Monoclinic ZrSnTeS2Se from first principles

This crystal was modelled from NbSnS3Se (Pm; itself made from SnS2 by substitution) by replacing 33.3% of the S by Te in an ordered pattern, then replacing Nb by Zr.

How was it computed?
The DFT code relaxed the cell in r2SCAN+rVV10, with the DFT code's soft PAW datasets, plane waves to 500 eV, Gaussian smearing of 0.1 eV. A copy was also relaxed with rVV10.

Computing times, on virtual CPUs of a shared AMD EPYC server
Method | k-points | One run
r2SCAN+rVV10 | 5×5×5 | 2.6 min on 2 CPUs
rVV10 | 5×5×5 | 2.7 min on 1 CPU
r2SCAN | 5×5×5 | 1.9 min on 1 CPU
HSE03 | 3×3×3 | 89 s on 2 CPUs
HSE06 | 5×5×5 | 2.5 min on 8 CPUs
One run is the wall time to compute the 12-atom cell from scratch, at fixed geometry with those k-points, plus any analysis of its bands, orbitals and charges, which differs between methods.

The formation energy's elemental references include the S8 molecule.

Where are the atoms?
{"space_group": "Cm (No. 8)", "abc_angstrom": [12.852, 7.579, 9.122], "angles": [90, 133.35, 90], "sites": [["S", "4b", 0.4721, 0.2408, 0.668], ["S", "2a", 0.778, 0, 0.843], ["Te", "2a", 0.3135, 0, 0.8353], ["Te", "2a", 0.6968, 0, 0.1894], ["S", "2a", 0.2213, 0, 0.1633], ["Se", "4b", 0.0305, 0.2464, 0.3218], ["Zr", "4b", 0.2345, 0.2468, 0.9887], ["Sn", "2a", 0.5116, 0, 0.5064], ["Sn", "2a", 0.0047, 0, 0.5057]]}

Zr has 3 S at 2.53 to 2.60, 1 Se at 2.80 and 2 Te at 2.90 to 2.91 Å.

What does the calculation predict?
Method | Formation energy (eV/atom) | Volume per atom (Å³)
r2SCAN+rVV10 | −0.924 | 26.92
rVV10 | −0.782 | 27.38

It has no band gap in r2SCAN+rVV10.